Relaxed structures: SnSi2Ge3

In SnSi2Ge3, every Sn atom was replaced by Zr, Hf or Pb. Each began in the structure of SnSi2Ge3, and the atoms and the lattice relaxed within its symmetry.

HfSi2Ge3 (Cm), relaxed in PBEsol:
{"group": "Cm", "cell": {"a": 17.912, "b": 3.804, "c": 7.634, "beta": 112.9}, "sites": [["Ge", "2a", 0.0658, 0, 0.213], ["Ge", "2a", 0.1028, 0, 0.8359], ["Ge", "2a", 0.2604, 0.5, 0.2101], ["Ge", "2a", 0.2775, 0.5, 0.7398], ["Ge", "2a", 0.3899, 0, 0.9572], ["Ge", "2a", 0.4485, 0, 0.524], ["Hf", "2a", 0.2906, 0, 0.4995], ["Hf", "2a", 0.4455, 0.5, 0.7929], ["Si", "2a", 0.0277, 0, 0.4999], ["Si", "2a", 0.1635, 0.5, 0.3792], ["Si", "2a", 0.1829, 0.5, 0.8842], ["Si", "2a", 0.345, 0, 0.2142]]}

PbSi2Ge3 (Cm), relaxed in PBEsol:
{"group": "Cm", "cell": {"a": 17.959, "b": 4.054, "c": 8.225, "beta": 103.59}, "sites": [["Ge", "2a", 0.0872, 0, 0.7768], ["Ge", "2a", 0.0921, 0, 0.3086], ["Ge", "2a", 0.2377, 0.5, 0.6185], ["Ge", "2a", 0.2474, 0.5, 0.1313], ["Ge", "2a", 0.4045, 0, 0.9763], ["Ge", "2a", 0.4268, 0, 0.44], ["Pb", "2a", 0.0011, 0, 0.0044], ["Pb", "2a", 0.335, 0, 0.6572], ["Si", "2a", 0.0064, 0, 0.492], ["Si", "2a", 0.1667, 0.5, 0.3355], ["Si", "2a", 0.1667, 0.5, 0.834], ["Si", "2a", 0.3284, 0, 0.1754]]}

PbSi2Ge3 (Cm), held on the lattice of SnSi2Ge3, relaxed in PBEsol:
{"group": "Cm", "cell": {"a": 17.662, "b": 4.046, "c": 8.11, "beta": 103.38}, "sites": [["Ge", "2a", 0.0875, 0, 0.7776], ["Ge", "2a", 0.0927, 0, 0.3083], ["Ge", "2a", 0.2381, 0.5, 0.6187], ["Ge", "2a", 0.2475, 0.5, 0.1314], ["Ge", "2a", 0.4045, 0, 0.9756], ["Ge", "2a", 0.4274, 0, 0.4392], ["Pb", "2a", 0.0004, 0, 0.0046], ["Pb", "2a", 0.3347, 0, 0.6556], ["Si", "2a", 0.0063, 0, 0.4926], ["Si", "2a", 0.1665, 0.5, 0.3353], ["Si", "2a", 0.1666, 0.5, 0.8351], ["Si", "2a", 0.3278, 0, 0.1758]]}
